La2PdIrAl4 (Amm2)

This crystal was modelled from LaIrIn2 (Cmcm) by replacing 50% of the Ir by Pd in an ordered pattern, then replacing In by Al.

We optimised the atoms and lattice with plane-wave r2SCAN in our DFT code, keeping the symmetry. For comparison we relaxed it with the hybrid HSE12+SOC (our DFT code), PBEsol (our DFT code) and the machine-learned potential PET-OMAD-S.

Computing times, on virtual CPUs of a shared AMD EPYC server
Method | k-points | One run
r2SCAN (our DFT code) | 10×10×5 | 1.9 min on 1 CPU
PBEsol (our DFT code) | 10×10×5 | 63 s on 1 CPU
r2SCAN+SOC (our DFT code) | 10×10×5 | 2.3 min on 2 CPUs
HSE12+SOC (our DFT code) | 8×8×4 | 4.1 min on 16 CPUs
PET-OMAD-S | n/a | under 1 s on 1 CPU
One run is the wall time to compute the 8-atom cell from scratch, at fixed geometry with those k-points, plus any analysis of its bands, orbitals and charges, which differs between methods.

HSE12+SOC tends to make a metal's bands too wide and its moments too large, so a GGA is often nearer to measurement. HSE12 is a refit of the screened hybrid HSE06, with more exact exchange. The density of states is a broadened average over interpolated bands, and can be 20% or more from the value at the Fermi level itself.

The crystal is orthorhombic (Amm2). Its primitive cell in fractional coordinates:
a, b, c = 6.005, 6.005, 7.167 Å; α, β, γ = 90°, 90°, 138.82°
Al 0.6705 0.3295 0.056
Al 0.3282 0.6718 0.9386
Al 0.3282 0.6718 0.5614
Al 0.6705 0.3295 0.444
La 0.9445 0.0555 0.25
La 0.0548 0.9452 0.75
Pd 0.2189 0.7811 0.25
Ir 0.7843 0.2157 0.75

Property | Method and value
Formation energy (eV/atom) | r2SCAN gives −0.830, PBEsol gives −0.749, PET-OMAD-S gives −0.778
Volume per atom (Å³) | r2SCAN gives 21.27, HSE12+SOC gives 21.12, PBEsol gives 20.43, PET-OMAD-S gives 20.42
Bulk modulus (GPa) | PBEsol gives 80
Density of states at E_F (states/eV per atom) | r2SCAN gives 0.69, HSE12+SOC gives 0.46, PBEsol gives 0.74
Shear modulus (GPa) | PBEsol gives 29
Debye temperature from elasticity (K) | PBEsol gives 251

It has no band gap in r2SCAN, and the states at the Fermi level are mainly Al p and La d. It has none in HSE12+SOC either. PBEsol in the program GPAW has no result, as it didn't converge within the allowed steps.

At 0 K, r2SCAN finds no imaginary vibration at the zone centre, though PET-OMAD-S finds it unstable against strain.